Relaxed structures: CaRuCuSi2

Biaxial strain was applied to CaRuCuSi2 in the (001) plane. Positive strain is tensile. The atoms and the rest of the lattice relaxed, so that the only stress is the imposed one.

CaRuCuSi2 (I-4m2), relaxed in PBEsol (our DFT code):
{"group": "I-4m2", "cell": {"a": 3.98, "c": 10.104}, "sites": [["Ca", "2a", 0, 0, 0], ["Cu", "2d", 0, 0.5, 0.75], ["Ru", "2c", 0, 0.5, 0.25], ["Si", "4e", 0, 0, 0.3776]]}

CaRuCuSi2 (I-4m2), relaxed in OFR2 (VASP):
{"group": "I-4m2", "cell": {"a": 3.998, "c": 10.104}, "sites": [["Ca", "2a", 0, 0, 0], ["Cu", "2d", 0, 0.5, 0.75], ["Ru", "2c", 0, 0.5, 0.25], ["Si", "4e", 0, 0, 0.3769]]}

CaRuCuSi2 (I-4m2), -0.5% biaxial strain in the (001) plane, relaxed in r2SCAN (our DFT code):
{"group": "I-4m2", "cell": {"a": 3.997, "c": 10.16}, "sites": [["Ca", "2a", 0, 0, 0], ["Cu", "2d", 0, 0.5, 0.75], ["Ru", "2c", 0, 0.5, 0.25], ["Si", "4e", 0, 0, 0.3767]]}

CaRuCuSi2 (I-4m2), -0.5% biaxial strain in the (001) plane, relaxed in PBEsol (our DFT code):
{"group": "I-4m2", "cell": {"a": 3.961, "c": 10.155}, "sites": [["Ca", "2a", 0, 0, 0], ["Cu", "2d", 0, 0.5, 0.75], ["Ru", "2c", 0, 0.5, 0.25], ["Si", "4e", 0, 0, 0.3781]]}

CaRuCuSi2 (I-4m2), -0.5% biaxial strain in the (001) plane, relaxed in OFR2 (VASP):
{"group": "I-4m2", "cell": {"a": 3.978, "c": 10.155}, "sites": [["Ca", "2a", 0, 0, 0], ["Cu", "2d", 0, 0.5, 0.75], ["Ru", "2c", 0, 0.5, 0.25], ["Si", "4e", 0, 0, 0.3774]]}

CaRuCuSi2 (I-4m2), -1% biaxial strain in the (001) plane, relaxed in r2SCAN (our DFT code):
{"group": "I-4m2", "cell": {"a": 3.977, "c": 10.212}, "sites": [["Ca", "2a", 0, 0, 0], ["Cu", "2d", 0, 0.5, 0.75], ["Ru", "2c", 0, 0.5, 0.25], ["Si", "4e", 0, 0, 0.3772]]}

CaRuCuSi2 (I-4m2), -1% biaxial strain in the (001) plane, relaxed in PBEsol (our DFT code):
{"group": "I-4m2", "cell": {"a": 3.941, "c": 10.207}, "sites": [["Ca", "2a", 0, 0, 0], ["Cu", "2d", 0, 0.5, 0.75], ["Ru", "2c", 0, 0.5, 0.25], ["Si", "4e", 0, 0, 0.3786]]}

CaRuCuSi2 (I-4m2), -1% biaxial strain in the (001) plane, relaxed in OFR2 (VASP):
{"group": "I-4m2", "cell": {"a": 3.958, "c": 10.206}, "sites": [["Ca", "2a", 0, 0, 0], ["Cu", "2d", 0, 0.5, 0.75], ["Ru", "2c", 0, 0.5, 0.25], ["Si", "4e", 0, 0, 0.3779]]}

CaRuCuSi2 (I-4m2), -1.5% biaxial strain in the (001) plane, relaxed in r2SCAN (our DFT code):
{"group": "I-4m2", "cell": {"a": 3.957, "c": 10.264}, "sites": [["Ca", "2a", 0, 0, 0], ["Cu", "2d", 0, 0.5, 0.75], ["Ru", "2c", 0, 0.5, 0.25], ["Si", "4e", 0, 0, 0.3777]]}

CaRuCuSi2 (I-4m2), -1.5% biaxial strain in the (001) plane, relaxed in PBEsol (our DFT code):
{"group": "I-4m2", "cell": {"a": 3.921, "c": 10.259}, "sites": [["Ca", "2a", 0, 0, 0], ["Cu", "2d", 0, 0.5, 0.75], ["Ru", "2c", 0, 0.5, 0.25], ["Si", "4e", 0, 0, 0.3791]]}

CaRuCuSi2 (I-4m2), -1.5% biaxial strain in the (001) plane, relaxed in OFR2 (VASP):
{"group": "I-4m2", "cell": {"a": 3.938, "c": 10.254}, "sites": [["Ca", "2a", 0, 0, 0], ["Cu", "2d", 0, 0.5, 0.75], ["Ru", "2c", 0, 0.5, 0.25], ["Si", "4e", 0, 0, 0.3784]]}

CaRuCuSi2 (I-4m2), -1.5% biaxial strain in the (001) plane, other dimensions held, relaxed in r2SCAN (our DFT code):
{"group": "I-4m2", "cell": {"a": 3.957, "c": 10.111}, "sites": [["Ca", "2a", 0, 0, 0], ["Cu", "2d", 0, 0.5, 0.75], ["Ru", "2c", 0, 0.5, 0.25], ["Si", "4e", 0, 0, 0.3781]]}

CaRuCuSi2 (I-4m2), -1.5% biaxial strain in the (001) plane, other dimensions held, relaxed in PBEsol (our DFT code):
{"group": "I-4m2", "cell": {"a": 3.921, "c": 10.104}, "sites": [["Ca", "2a", 0, 0, 0], ["Cu", "2d", 0, 0.5, 0.75], ["Ru", "2c", 0, 0.5, 0.25], ["Si", "4e", 0, 0, 0.3794]]}

CaRuCuSi2 (I-4m2), -1.5% biaxial strain in the (001) plane, other dimensions held, relaxed in OFR2 (VASP):
{"group": "I-4m2", "cell": {"a": 3.938, "c": 10.104}, "sites": [["Ca", "2a", 0, 0, 0], ["Cu", "2d", 0, 0.5, 0.75], ["Ru", "2c", 0, 0.5, 0.25], ["Si", "4e", 0, 0, 0.3787]]}
